Relaxed structures: Pd2ZnIn2

The outermost plane of In on both faces of a (100) film of Pd2ZnIn2 was replaced by Mg, Sn or Tl. The film has 15 atoms in its cell. They relaxed, at the in-plane lattice that an earlier step gave it.

A (100) film of Pd2ZnIn2, about 10 Å thick (on the ordered crystal's own axes), relaxed in PBEsol:
15
Lattice="6.8844 0 0 0 3.7241 0 0 0 22.0231" pbc="T T F"
In 2.26 1.862 6.443
Pd 4.453 0 6.699
Zn 0.013 0 7.451
Pd 2.397 0 8.619
In 4.53 1.862 8.601
Pd 5.858 0 9.989
In 1.067 1.862 9.953
Zn 3.442 0 11.012
Pd 1.026 0 12.034
In 5.818 1.862 12.07
Pd 4.487 0 13.404
In 2.354 1.862 13.422
Zn 6.871 0 14.572
Pd 2.431 0 15.324
In 4.625 1.862 15.58

A (100) film of Pd2ZnIn2, about 10 Å thick (on the ordered crystal's own axes), relaxed in r2SCAN:
15
Lattice="6.8844 0 0 0 3.7241 0 0 0 22.0231" pbc="T T F"
In 2.209 1.862 6.396
Pd 4.438 0 6.617
Zn 0.009 0 7.391
In 4.542 1.862 8.525
Pd 2.396 0 8.605
Pd 5.851 0 9.956
In 1.078 1.862 9.964
Zn 3.442 0 11.012
Pd 1.033 0 12.067
In 5.806 1.862 12.059
Pd 4.488 0 13.418
In 2.342 1.862 13.498
Zn 6.875 0 14.632
Pd 2.447 0 15.406
In 4.676 1.862 15.627

A (100) film of Pd2ZnIn2, about 10 Å thick (on the ordered crystal's own axes), with Mg for the outermost In, relaxed in PBEsol:
15
Lattice="6.8844 0 0 0 3.7241 0 0 0 22.1374" pbc="T T F"
Mg 2.421 1.862 6.654
Pd 4.529 0 6.771
Zn 0.042 0 7.579
Pd 2.42 0 8.618
In 4.572 1.862 8.661
In 1.075 1.862 9.984
Pd 5.849 0 10.085
Zn 3.442 0 11.069
Pd 1.036 0 12.052
In 5.809 1.862 12.154
Pd 4.464 0 13.52
In 2.312 1.862 13.476
Zn 6.843 0 14.558
Pd 2.355 0 15.367
Mg 4.463 1.862 15.484

A (100) film of Pd2ZnIn2, about 10 Å thick (on the ordered crystal's own axes), with Mg for the outermost In, relaxed in r2SCAN:
15
Lattice="6.8844 0 0 0 3.7241 0 0 0 22.1374" pbc="T T F"
Mg 2.397 1.862 6.626
Pd 4.527 0 6.689
Zn 0.045 0 7.524
Pd 2.421 0 8.592
In 4.597 1.862 8.589
In 1.08 1.862 9.983
Pd 5.838 0 10.063
Zn 3.442 0 11.069
Pd 1.047 0 12.074
In 5.804 1.862 12.154
Pd 4.464 0 13.545
In 2.287 1.862 13.549
Zn 6.839 0 14.613
Pd 2.358 0 15.448
Mg 4.488 1.862 15.512

A (100) film of Pd2ZnIn2, about 10 Å thick (on the ordered crystal's own axes), with Sn for the outermost In, relaxed in PBEsol:
15
Lattice="6.8844 0 0 0 3.7241 0 0 0 22.1374" pbc="T T F"
Sn 2.288 1.862 6.485
Pd 4.439 0 6.73
Zn 0.003 0 7.549
In 4.567 1.862 8.624
Pd 2.397 0 8.672
In 1.024 1.862 9.958
Pd 5.821 0 10.113
Zn 3.442 0 11.069
Pd 1.063 0 12.025
In 5.86 1.862 12.179
Pd 4.487 0 13.465
In 2.318 1.862 13.514
Zn 6.881 0 14.589
Pd 2.445 0 15.408
Sn 4.596 1.862 15.652

A (100) film of Pd2ZnIn2, about 10 Å thick (on the ordered crystal's own axes), with Sn for the outermost In, relaxed in r2SCAN:
15
Lattice="6.8844 0 0 0 3.7241 0 0 0 22.1374" pbc="T T F"
Sn 2.278 1.862 6.434
Pd 4.453 0 6.653
Zn 0.029 0 7.486
In 4.594 1.862 8.548
Pd 2.407 0 8.653
In 1.044 1.862 9.97
Pd 5.817 0 10.08
Zn 3.442 0 11.069
Pd 1.067 0 12.057
In 5.84 1.862 12.167
Pd 4.477 0 13.484
In 2.29 1.862 13.589
Zn 6.855 0 14.651
Pd 2.432 0 15.484
Sn 4.607 1.862 15.703

A (100) film of Pd2ZnIn2, about 10 Å thick (on the ordered crystal's own axes), with Tl for the outermost In, relaxed in PBEsol:
15
Lattice="6.8844 0 0 0 3.7241 0 0 0 22.1374" pbc="T T F"
Tl 2.256 1.862 6.219
Pd 4.556 0 6.804
Zn 0.051 0 7.591
Pd 2.418 0 8.678
In 4.476 1.862 8.681
In 1.043 1.862 9.964
Pd 5.83 0 10.096
Zn 3.442 0 11.069
Pd 1.054 0 12.041
In 5.842 1.862 12.173
Pd 4.467 0 13.459
In 2.409 1.862 13.456
Zn 6.834 0 14.546
Pd 2.328 0 15.333
Tl 4.628 1.862 15.918

A (100) film of Pd2ZnIn2, about 10 Å thick (on the ordered crystal's own axes), with Tl for the outermost In, relaxed in r2SCAN:
15
Lattice="6.8844 0 0 0 3.7241 0 0 0 22.1374" pbc="T T F"
Tl 2.252 1.862 6.082
Pd 4.604 0 6.724
Zn 0.081 0 7.561
In 4.49 1.862 8.607
Pd 2.434 0 8.66
In 1.04 1.862 9.948
Pd 5.814 0 10.088
Zn 3.442 0 11.069
Pd 1.07 0 12.049
In 5.844 1.862 12.19
Pd 4.451 0 13.478
In 2.394 1.862 13.531
Zn 6.804 0 14.576
Pd 2.281 0 15.413
Tl 4.633 1.862 16.055
